Relaxed structures: SiSn

In SiSn, one Sn atom in 16 was replaced by As or Sb. All runs used one cell of 32 atoms, in which the atoms and the lattice relaxed.

As substituting for Sn in SiSn (F-43m), 1 in 16, relaxed in PBEsol:
{"group": "I-43m", "cell": {"a": 11.965}, "sites": [["As", "2a", 0, 0, 0], ["Si", "8c", 0.12, 0.12, 0.88], ["Si", "24g", 0.1242, 0.3737, 0.6263], ["Sn", "6b", 0, 0, 0.5], ["Sn", "24g", 0.0015, 0.248, 0.248]]}

Sb substituting for Sn in SiSn (F-43m), 1 in 16, relaxed in PBEsol:
{"group": "I-43m", "cell": {"a": 12.021}, "sites": [["Sb", "2a", 0, 0, 0], ["Si", "8c", 0.1265, 0.1265, 0.8735], ["Si", "24g", 0.1244, 0.3747, 0.6253], ["Sn", "6b", 0, 0, 0.5], ["Sn", "24g", 0.0016, 0.2502, 0.2502]]}
